Relaxed structures: Hf2CSi

In Hf2CSi at 2 GPa, every Hf atom was replaced by Ti or Zr. Each began in the structure of Hf2CSi, and the atoms and the lattice relaxed at 2 GPa within its symmetry.

Hf2CSi (R-3m), at 2 GPa, relaxed in PBE (GPAW):
{"group": "R-3m", "cell": {"a": 3.293, "c": 19.849}, "sites": [["C", "3b", 0, 0, 0.5], ["Hf", "6c", 0, 0, 0.2305], ["Si", "3a", 0, 0, 0]]}

Ti2CSi (R-3m), at 2 GPa, relaxed in PBE (GPAW):
{"group": "R-3m", "cell": {"a": 3.042, "c": 19.42}, "sites": [["C", "3b", 0, 0, 0.5], ["Si", "3a", 0, 0, 0], ["Ti", "6c", 0, 0, 0.227]]}

Zr2CSi (R-3m), at 2 GPa, relaxed in PBE (GPAW) (doubtful):
{"group": "R-3m", "cell": {"a": 3.324, "c": 19.976}, "sites": [["C", "3b", 0, 0, 0.5], ["Si", "3a", 0, 0, 0], ["Zr", "6c", 0, 0, 0.231]]}
